Relaxed structures: InGa2N3

In InGa2N3, one N atom in 18 (next to 1 Ga and 3 In) was replaced by C, O or As. All runs used one cell of 36 atoms, in which the atoms and the lattice relaxed.

InGa2N3 (P63mc), relaxed in PBEsol (VASP):
{"group": "P6_3mc", "cell": {"a": 3.293, "c": 16.221}, "sites": [["Ga", "2b", "1/3", "2/3", 0.4949], ["Ga", "2b", "1/3", "2/3", 0.8376], ["In", "2b", "1/3", "2/3", 0.1661], ["N", "2b", "1/3", "2/3", 0.0323], ["N", "2b", "1/3", "2/3", 0.3749], ["N", "2b", "1/3", "2/3", 0.7191]]}

InGa2N3 (P63mc), relaxed in TPSS (VASP):
{"group": "P6_3mc", "cell": {"a": 3.32, "c": 16.359}, "sites": [["Ga", "2b", "1/3", "2/3", 0.4947], ["Ga", "2b", "1/3", "2/3", 0.8378], ["In", "2b", "1/3", "2/3", 0.166], ["N", "2b", "1/3", "2/3", 0.0319], ["N", "2b", "1/3", "2/3", 0.375], ["N", "2b", "1/3", "2/3", 0.7197]]}

C substituting for N (next to 1 Ga and 3 In) in InGa2N3 (P63mc), 1 in 18, spin-polarized, relaxed in PBEsol (VASP):
{"group": "P31m", "cell": {"a": 5.696, "c": 16.324}, "sites": [["C", "1a", 0, 0, 0.2792], ["Ga", "1a", 0, 0, 0.1603], ["Ga", "1a", 0, 0, 0.5059], ["Ga", "2b", "1/3", "2/3", 0.1614], ["Ga", "2b", "1/3", "2/3", 0.507], ["Ga", "3c", 0, 0.6655, 0.0039], ["Ga", "3c", 0, 0.6671, 0.6631], ["In", "1a", 0, 0, 0.8343], ["In", "2b", "1/3", "2/3", 0.8334], ["In", "3c", 0, 0.6677, 0.3363], ["N", "1a", 0, 0, 0.6252], ["N", "1a", 0, 0, 0.9672], ["N", "2b", "1/3", "2/3", 0.2807], ["N", "2b", "1/3", "2/3", 0.6261], ["N", "2b", "1/3", "2/3", 0.9661], ["N", "3c", 0, 0.664, 0.123], ["N", "3c", 0, 0.6645, 0.4692], ["N", "3c", 0, 0.6674, 0.7807]]}

O substituting for N (next to 1 Ga and 3 In) in InGa2N3 (P63mc), 1 in 18, relaxed in PBEsol (VASP):
{"group": "P31m", "cell": {"a": 5.699, "c": 16.328}, "sites": [["Ga", "1a", 0, 0, 0.1552], ["Ga", "1a", 0, 0, 0.5067], ["Ga", "2b", "1/3", "2/3", 0.1616], ["Ga", "2b", "1/3", "2/3", 0.5068], ["Ga", "3c", 0, 0.6655, 0.0038], ["Ga", "3c", 0, 0.6669, 0.6634], ["In", "1a", 0, 0, 0.8343], ["In", "2b", "1/3", "2/3", 0.8338], ["In", "3c", 0, 0.6632, 0.3362], ["N", "1a", 0, 0, 0.6258], ["N", "1a", 0, 0, 0.9683], ["N", "2b", "1/3", "2/3", 0.2801], ["N", "2b", "1/3", "2/3", 0.6258], ["N", "2b", "1/3", "2/3", 0.9676], ["N", "3c", 0, 0.6663, 0.1245], ["N", "3c", 0, 0.667, 0.7811], ["N", "3c", 0, 0.6675, 0.4686], ["O", "1a", 0, 0, 0.2754]]}

As substituting for N (next to 1 Ga and 3 In) in InGa2N3 (P63mc), 1 in 18, relaxed in PBEsol (VASP):
{"group": "P31m", "cell": {"a": 5.765, "c": 16.502}, "sites": [["As", "1a", 0, 0, 0.2819], ["Ga", "1a", 0, 0, 0.1406], ["Ga", "1a", 0, 0, 0.5058], ["Ga", "2b", "1/3", "2/3", 0.1598], ["Ga", "2b", "1/3", "2/3", 0.5133], ["Ga", "3c", 0, 0.6595, 0.9996], ["Ga", "3c", 0, 0.6695, 0.6648], ["In", "1a", 0, 0, 0.8349], ["In", "2b", "1/3", "2/3", 0.8305], ["In", "3c", 0, 0.6178, 0.3434], ["N", "1a", 0, 0, 0.6253], ["N", "1a", 0, 0, 0.9673], ["N", "2b", "1/3", "2/3", 0.2778], ["N", "2b", "1/3", "2/3", 0.6305], ["N", "2b", "1/3", "2/3", 0.9622], ["N", "3c", 0, 0.6581, 0.4748], ["N", "3c", 0, 0.6592, 0.1178], ["N", "3c", 0, 0.6701, 0.7814]]}

As substituting for N (next to 1 Ga and 3 In) in InGa2N3 (P63mc), 1 in 18, relaxed in TPSS (VASP):
{"group": "P31m", "cell": {"a": 5.811, "c": 16.64}, "sites": [["As", "1a", 0, 0, 0.2822], ["Ga", "1a", 0, 0, 0.1409], ["Ga", "1a", 0, 0, 0.5059], ["Ga", "2b", "1/3", "2/3", 0.1597], ["Ga", "2b", "1/3", "2/3", 0.513], ["Ga", "3c", 0, 0.6594, 0.0003], ["Ga", "3c", 0, 0.6695, 0.6642], ["In", "1a", 0, 0, 0.8352], ["In", "2b", "1/3", "2/3", 0.8306], ["In", "3c", 0, 0.6171, 0.3435], ["N", "1a", 0, 0, 0.625], ["N", "1a", 0, 0, 0.9681], ["N", "2b", "1/3", "2/3", 0.2773], ["N", "2b", "1/3", "2/3", 0.6301], ["N", "2b", "1/3", "2/3", 0.9629], ["N", "3c", 0, 0.6582, 0.4751], ["N", "3c", 0, 0.6593, 0.1182], ["N", "3c", 0, 0.6703, 0.7807]]}
